Computed properties of Au2Al2C3 (R3m)

The starting structure is that of Al4C3 (R-3m), with 1/2 of the Al replaced by Au in one ordered arrangement.

Method
Structure relaxed by r2SCAN in the program VASP. Relaxed separately: PBEsol (Quantum ESPRESSO) and the machine-learned potential PET-OMat-S.

Computing times, on virtual CPUs of a shared Intel Xeon server
Method | k-points | One run
r2SCAN (VASP) | 11×11×11 | not given
PBEsol (Quantum ESPRESSO) | 11×11×11 | 2.5 min on 2 CPUs
r2SCAN+D4 (VASP) | 11×11×11 | not given
PET-OMat-S | n/a | under 1 s on 1 CPU
One run is the wall time to compute the 7-atom cell from scratch, at fixed geometry with those k-points, plus any analysis of its bands, orbitals and charges, which differs between methods.

A machine-learned potential finds that this structure, once disturbed, distorts and gains at least 129 meV per atom. The formation energy's elemental references include diamond-cubic C. The density of states is a broadened average over interpolated bands, and can be 20% or more from the value at the Fermi level itself. A review of the runs doubts the density of states from PBEsol (Quantum ESPRESSO), as the average over energy may be far from the value at the Fermi level itself, and can even change the other way.

Structure
Trigonal, R3m (No. 160, hexagonal axes), with a = 3.397 Å, c = 28.129 Å
C 3a (0, 0, 0.7743), 3a (0, 0, 0.2205), 3a (0, 0, 0.9739)
Al 3a (0, 0, 0.8930), 3a (0, 0, 0.2962)
Au 3a (0, 0, 0.1386), 3a (0, 0, 0.7035)

Properties
Property | Method and value
Formation energy (eV/atom) | r2SCAN gives 0.753, PBEsol gives 0.843, PET-OMat-S gives 0.782
Volume per atom (Å³) | r2SCAN gives 13.38, PBEsol gives 13.17, PET-OMat-S gives 13.65
Density of states at E_F (states/eV per atom) | r2SCAN gives 0.39, PBEsol gives 0.42

It has no band gap in r2SCAN, and the states at the Fermi level are mainly C p and Au d.

Stability
At 0 K, PET-OMat-S finds it unstable, with imaginary vibration at the zone centre (down to 64i cm⁻¹). In r2SCAN it is unstable against its elements.